Crystal record: AgAuC2O6 (R32)

AgAuC2O6 was derived from AgCO3 (R-3c) by making a 2 + 2 superlattice of Ag and Au (0001) planes (on the ordered crystal's own axes).

We optimised the atoms and lattice with plane-wave r2SCAN in VASP, keeping the symmetry. For comparison we relaxed it with the machine-learned potential SevenNet-l3i5.

Computing times, on virtual CPUs of a shared AMD EPYC server
Method | k-points | One run
r2SCAN (VASP) | 7×7×7 | 4 min on 12 CPUs
MS-B86bl (VASP) | 7×7×7 | 5.6 min on 6 CPUs
SevenNet-l3i5 | n/a | 1.4 s on 1 CPU
One run is the wall time to compute the 20-atom cell from scratch, at fixed geometry with those k-points, plus any analysis of its bands, orbitals and charges, which differs between methods.

A machine-learned potential finds that this structure, once disturbed, distorts and gains at least 58 meV per atom. The formation energy's elemental references include diamond-cubic C. The density of states is a broadened average over interpolated bands, and can be 20% or more from the value at the Fermi level itself. The k-mesh alone can make changes of about 3% in the density of states, so its trend here is hardly resolved.

The crystal is trigonal (R32). Its primitive cell in POSCAR format:
AgAuC2O6
1.0
4.9798 0 0
-2.4899 4.3126 0
2.4899 -1.4375 10.7795
C O Au Ag
4 12 2 2
Direct
0.623 0.377 0.1311
0.127 0.873 0.6189
0.875 0.125 0.375
0.375 0.625 0.875
0.3604 0.1217 0.1308
0.8717 0.6104 0.6192
0.1349 0.3849 0.375
0.6333 0.8833 0.875
0.8783 0.3696 0.1308
0.3896 0.8804 0.6192
0.6151 0.125 0.375
0.1167 0.625 0.875
0.6304 0.6396 0.1308
0.1196 0.1283 0.6192
0.875 0.8651 0.375
0.375 0.3667 0.875
0.2511 0.7489 0.2468
0.4989 0.5011 0.5032
0.7489 0.2511 0.7533
0.0011 0.9989 0.9967

Formation energy (eV/atom): r2SCAN gives −0.796, SevenNet-l3i5 gives −0.742
Volume per atom (Å³): r2SCAN gives 11.57, SevenNet-l3i5 gives 12.52
Density of states within 0.4 eV of E_F (states/eV per atom): r2SCAN gives 0.50

It has no band gap in r2SCAN, and the states at the Fermi level are mainly O p, Au d and Ag d. The hybrid HSE06 in the program VASP has no result, as it failed a test of convergence.

At 0 K, SevenNet-l3i5 finds it unstable, with imaginary vibration at the zone centre (down to 169i cm⁻¹).